Relaxed structures: Nb4Se3S5

In Nb4Se3S5, every Nb atom was replaced by V, Zr, Sn or Ta. Each began in the structure of Nb4Se3S5, and the atoms and the lattice relaxed within its symmetry.

Nb4Se3S5 (Cm), relaxed in rVV10:
{"group": "Cm", "cell": {"a": 11.95, "b": 6.901, "c": 6.108, "beta": 90.75}, "sites": [["Nb", "2a", 0.0004, 0.5, 0.0014], ["Nb", "2a", 0.4975, 0.5, 0.0041], ["Nb", "4b", 0.2512, 0.2534, 0.0031], ["S", "2a", 0.3348, 0.5, 0.2567], ["S", "4b", 0.085, 0.2496, 0.2505], ["S", "4b", 0.4153, 0.2498, 0.7525], ["Se", "2a", 0.1642, 0, 0.7238], ["Se", "2a", 0.1646, 0.5, 0.7177], ["Se", "2a", 0.3354, 0, 0.2843]]}

V4Se3S5 (Cm), spin-polarized, relaxed in HSE06+D3(BJ) (doubtful):
{"group": "Cm", "cell": {"a": 11.28, "b": 6.602, "c": 5.657, "beta": 90.64}, "sites": [["S", "2a", 0.3353, 0.5, 0.2543], ["S", "4b", 0.0851, 0.251, 0.2443], ["S", "4b", 0.4161, 0.2501, 0.756], ["Se", "2a", 0.1639, 0, 0.732], ["Se", "2a", 0.1666, 0.5, 0.7226], ["Se", "2a", 0.3333, 0, 0.2762], ["V", "2a", 0.0008, 0.5, 0.0015], ["V", "2a", 0.494, 0.5, 0.0092], ["V", "4b", 0.2519, 0.254, 0.0018]]}

Zr4Se3S5 (Cm), relaxed in rVV10:
{"group": "Cm", "cell": {"a": 12.968, "b": 7.488, "c": 6.0, "beta": 90.69}, "sites": [["S", "2a", 0.3341, 0.5, 0.2451], ["S", "4b", 0.0849, 0.2505, 0.2405], ["S", "4b", 0.4152, 0.2502, 0.7628], ["Se", "2a", 0.1649, 0, 0.732], ["Se", "2a", 0.1656, 0.5, 0.727], ["Se", "2a", 0.3351, 0, 0.2752], ["Zr", "2a", 0, 0.5, 0.9981], ["Zr", "2a", 0.4988, 0.5, 0.0065], ["Zr", "4b", 0.2507, 0.2517, 0.0047]]}

Zr4Se3S5 (Cm), relaxed in HSE06+D3(BJ):
{"group": "Cm", "cell": {"a": 12.667, "b": 7.316, "c": 5.786, "beta": 90.56}, "sites": [["S", "2a", 0.3339, 0.5, 0.2523], ["S", "4b", 0.0845, 0.2509, 0.2475], ["S", "4b", 0.4155, 0.2507, 0.7555], ["Se", "2a", 0.1651, 0, 0.7272], ["Se", "2a", 0.166, 0.5, 0.7219], ["Se", "2a", 0.335, 0, 0.2798], ["Zr", "2a", 0, 0.5, 0.998], ["Zr", "2a", 0.4987, 0.5, 0.0064], ["Zr", "4b", 0.2506, 0.2517, 0.0043]]}

Sn4Se3S5 (Cm), relaxed in rVV10:
{"group": "Cm", "cell": {"a": 13.197, "b": 7.627, "c": 5.94, "beta": 90.36}, "sites": [["S", "2a", 0.3339, 0.5, 0.252], ["S", "4b", 0.0836, 0.251, 0.2495], ["S", "4b", 0.4155, 0.251, 0.7546], ["Se", "2a", 0.1656, 0, 0.7276], ["Se", "2a", 0.1669, 0.5, 0.725], ["Se", "2a", 0.3352, 0, 0.279], ["Sn", "2a", 0.0002, 0.5, 0.9984], ["Sn", "2a", 0.4988, 0.5, 0.0031], ["Sn", "4b", 0.2506, 0.2514, 0.0033]]}

Sn4Se3S5 (Cm), relaxed in HSE06+D3(BJ):
{"group": "Cm", "cell": {"a": 12.747, "b": 7.367, "c": 5.848, "beta": 90.36}, "sites": [["S", "2a", 0.334, 0.5, 0.2496], ["S", "4b", 0.0836, 0.251, 0.2466], ["S", "4b", 0.4155, 0.2511, 0.7569], ["Se", "2a", 0.1656, 0, 0.7317], ["Se", "2a", 0.1668, 0.5, 0.7286], ["Se", "2a", 0.3352, 0, 0.2748], ["Sn", "2a", 0.0001, 0.5, 0.9981], ["Sn", "2a", 0.499, 0.5, 0.0033], ["Sn", "4b", 0.2505, 0.2513, 0.0034]]}

Ta4Se3S5 (Cm), relaxed in rVV10 (doubtful):
{"group": "Cm", "cell": {"a": 11.94, "b": 6.899, "c": 6.136, "beta": 90.81}, "sites": [["S", "2a", 0.335, 0.5, 0.2539], ["S", "4b", 0.0851, 0.2496, 0.2478], ["S", "4b", 0.4151, 0.2498, 0.7553], ["Se", "2a", 0.1642, 0, 0.7268], ["Se", "2a", 0.1646, 0.5, 0.7206], ["Se", "2a", 0.3355, 0, 0.2814], ["Ta", "2a", 0.0004, 0.5, 0.0016], ["Ta", "2a", 0.4976, 0.5, 0.0036], ["Ta", "4b", 0.2511, 0.2533, 0.003]]}

Ta4Se3S5 (Cm), relaxed in r2SCAN+D3(BJ):
{"group": "Cm", "cell": {"a": 11.788, "b": 6.811, "c": 6.1, "beta": 90.72}, "sites": [["S", "2a", 0.3348, 0.5, 0.2509], ["S", "4b", 0.0849, 0.2496, 0.2455], ["S", "4b", 0.4153, 0.2497, 0.7575], ["Se", "2a", 0.1645, 0, 0.7306], ["Se", "2a", 0.1648, 0.5, 0.725], ["Se", "2a", 0.3352, 0, 0.277], ["Ta", "2a", 0.0003, 0.5, 0.0017], ["Ta", "2a", 0.4978, 0.5, 0.0033], ["Ta", "4b", 0.251, 0.2531, 0.0027]]}

Ta4Se3S5 (Cm), relaxed in HSE06+D3(BJ):
{"group": "Cm", "cell": {"a": 11.557, "b": 6.68, "c": 5.849, "beta": 90.59}, "sites": [["S", "2a", 0.3346, 0.5, 0.2649], ["S", "4b", 0.0845, 0.2497, 0.2598], ["S", "4b", 0.4157, 0.2501, 0.7433], ["Se", "2a", 0.1645, 0, 0.7167], ["Se", "2a", 0.1652, 0.5, 0.7113], ["Se", "2a", 0.3353, 0, 0.2906], ["Ta", "2a", 0.0004, 0.5, 0.0007], ["Ta", "2a", 0.498, 0.5, 0.0037], ["Ta", "4b", 0.2509, 0.2527, 0.0029]]}

Zr4Se3S5 (Cm), held on the lattice of Nb4Se3S5, relaxed in rVV10:
{"group": "Cm", "cell": {"a": 11.95, "b": 6.901, "c": 6.109, "beta": 90.75}, "sites": [["S", "2a", 0.335, 0.5, 0.2624], ["S", "4b", 0.0848, 0.2509, 0.2584], ["S", "4b", 0.4148, 0.2512, 0.745], ["Se", "2a", 0.1643, 0, 0.7155], ["Se", "2a", 0.1652, 0.5, 0.7113], ["Se", "2a", 0.336, 0, 0.2909], ["Zr", "2a", 0.0002, 0.5, 0.9974], ["Zr", "2a", 0.4989, 0.5, 0.0058], ["Zr", "4b", 0.2505, 0.251, 0.0049]]}

Zr4Se3S5 (Cm), held on the lattice of Nb4Se3S5, relaxed in HSE06+D3(BJ):
{"group": "Cm", "cell": {"a": 11.521, "b": 6.656, "c": 5.809, "beta": 90.53}, "sites": [["S", "2a", 0.3348, 0.5, 0.2757], ["S", "4b", 0.084, 0.2516, 0.2716], ["S", "4b", 0.4153, 0.2521, 0.7312], ["Se", "2a", 0.165, 0, 0.7052], ["Se", "2a", 0.1654, 0.5, 0.7007], ["Se", "2a", 0.3353, 0, 0.3008], ["Zr", "2a", 0.0008, 0.5, 0.9965], ["Zr", "2a", 0.4988, 0.5, 0.0059], ["Zr", "4b", 0.2507, 0.2507, 0.0047]]}
